Relaxed structures: CsIBr

In CsIBr, every Cs atom was replaced by Na, K or Rb. Each began in the structure of CsIBr, and the atoms and the lattice relaxed within its symmetry.

CsIBr (Cm), relaxed in PBEsol:
{"group": "Cm", "cell": {"a": 20.221, "b": 6.953, "c": 9.392, "beta": 115.56}, "sites": [["Br", "2a", 0.0483, 0, 0.4469], ["Br", "2a", 0.1605, 0, 0.3306], ["Br", "2a", 0.1757, 0.5, 0.8291], ["Br", "2a", 0.4492, 0.5, 0.5495], ["Cs", "2a", 0.1248, 0, 0.8954], ["Cs", "2a", 0.1316, 0.5, 0.4196], ["Cs", "2a", 0.3586, 0, 0.5898], ["Cs", "2a", 0.3652, 0.5, 0.1063], ["I", "2a", 0.056, 0.5, 0.9434], ["I", "2a", 0.3196, 0, 0.1746], ["I", "2a", 0.3371, 0.5, 0.6827], ["I", "2a", 0.4435, 0, 0.0527]]}

CsIBr (Cm), relaxed in r2SCAN:
{"group": "Cm", "cell": {"a": 20.793, "b": 7.079, "c": 9.714, "beta": 117.37}, "sites": [["Br", "2a", 0.0456, 0, 0.6395], ["Br", "2a", 0.1554, 0, 0.9772], ["Br", "2a", 0.1711, 0.5, 0.508], ["Br", "2a", 0.4511, 0.5, 0.355], ["Cs", "2a", 0.1257, 0, 0.3407], ["Cs", "2a", 0.132, 0.5, 0.8325], ["Cs", "2a", 0.3548, 0, 0.1337], ["Cs", "2a", 0.3649, 0.5, 0.6354], ["I", "2a", 0.0533, 0.5, 0.1622], ["I", "2a", 0.3267, 0, 0.4826], ["I", "2a", 0.3433, 0.5, 0.008], ["I", "2a", 0.4459, 0, 0.8442]]}

NaIBr (Cm), relaxed in PBEsol:
{"group": "Cm", "cell": {"a": 17.65, "b": 5.419, "c": 10.217, "beta": 124.34}, "sites": [["Br", "2a", 0.0406, 0, 0.4465], ["Br", "2a", 0.1609, 0, 0.3308], ["Br", "2a", 0.1759, 0.5, 0.8024], ["Br", "2a", 0.4438, 0.5, 0.5651], ["I", "2a", 0.0579, 0.5, 0.9462], ["I", "2a", 0.3184, 0, 0.1983], ["I", "2a", 0.3403, 0.5, 0.7088], ["I", "2a", 0.4502, 0, 0.0733], ["Na", "2a", 0.1317, 0.5, 0.4373], ["Na", "2a", 0.1342, 0, 0.8571], ["Na", "2a", 0.3553, 0, 0.5572], ["Na", "2a", 0.3605, 0.5, 0.0975]]}

KIBr (Cm), relaxed in r2SCAN:
{"group": "Cm", "cell": {"a": 19.144, "b": 6.373, "c": 9.333, "beta": 115.99}, "sites": [["Br", "2a", 0.0442, 0, 0.6391], ["Br", "2a", 0.1582, 0, 0.9899], ["Br", "2a", 0.1735, 0.5, 0.5294], ["Br", "2a", 0.4492, 0.5, 0.3438], ["I", "2a", 0.0533, 0.5, 0.1673], ["I", "2a", 0.3262, 0, 0.4648], ["I", "2a", 0.3396, 0.5, 0.9905], ["I", "2a", 0.4475, 0, 0.837], ["K", "2a", 0.1299, 0, 0.3622], ["K", "2a", 0.1346, 0.5, 0.8393], ["K", "2a", 0.3514, 0, 0.1269], ["K", "2a", 0.3622, 0.5, 0.6289]]}

RbIBr (Cm), relaxed in r2SCAN:
{"group": "Cm", "cell": {"a": 19.906, "b": 6.697, "c": 9.414, "beta": 116.22}, "sites": [["Br", "2a", 0.0445, 0, 0.6368], ["Br", "2a", 0.1572, 0, 0.9869], ["Br", "2a", 0.1741, 0.5, 0.522], ["Br", "2a", 0.4493, 0.5, 0.3451], ["I", "2a", 0.0536, 0.5, 0.1683], ["I", "2a", 0.3268, 0, 0.4737], ["I", "2a", 0.3399, 0.5, 0.9968], ["I", "2a", 0.4465, 0, 0.8424], ["Rb", "2a", 0.129, 0, 0.3519], ["Rb", "2a", 0.1328, 0.5, 0.8385], ["Rb", "2a", 0.3519, 0, 0.1266], ["Rb", "2a", 0.3643, 0.5, 0.6302]]}

RbIBr (Cm), held on the lattice of CsIBr, relaxed in PBEsol:
{"group": "Cm", "cell": {"a": 20.217, "b": 6.953, "c": 9.394, "beta": 115.57}, "sites": [["Br", "2a", 0.0498, 0, 0.4489], ["Br", "2a", 0.163, 0, 0.3361], ["Br", "2a", 0.176, 0.5, 0.8246], ["Br", "2a", 0.4512, 0.5, 0.5514], ["I", "2a", 0.0561, 0.5, 0.9406], ["I", "2a", 0.3193, 0, 0.1772], ["I", "2a", 0.3359, 0.5, 0.6799], ["I", "2a", 0.4448, 0, 0.0545], ["Rb", "2a", 0.1273, 0, 0.8959], ["Rb", "2a", 0.1348, 0.5, 0.4253], ["Rb", "2a", 0.3517, 0, 0.586], ["Rb", "2a", 0.3599, 0.5, 0.1001]]}

RbIBr (Cm), held on the lattice of CsIBr, relaxed in r2SCAN:
{"group": "Cm", "cell": {"a": 20.794, "b": 7.08, "c": 9.713, "beta": 117.35}, "sites": [["Br", "2a", 0.0468, 0, 0.6411], ["Br", "2a", 0.159, 0, 0.9712], ["Br", "2a", 0.1711, 0.5, 0.5144], ["Br", "2a", 0.4527, 0.5, 0.3572], ["I", "2a", 0.0533, 0.5, 0.1638], ["I", "2a", 0.3256, 0, 0.4769], ["I", "2a", 0.3402, 0.5, 0.0046], ["I", "2a", 0.448, 0, 0.8433], ["Rb", "2a", 0.1288, 0, 0.3587], ["Rb", "2a", 0.1359, 0.5, 0.8349], ["Rb", "2a", 0.3498, 0, 0.1244], ["Rb", "2a", 0.3588, 0.5, 0.6285]]}
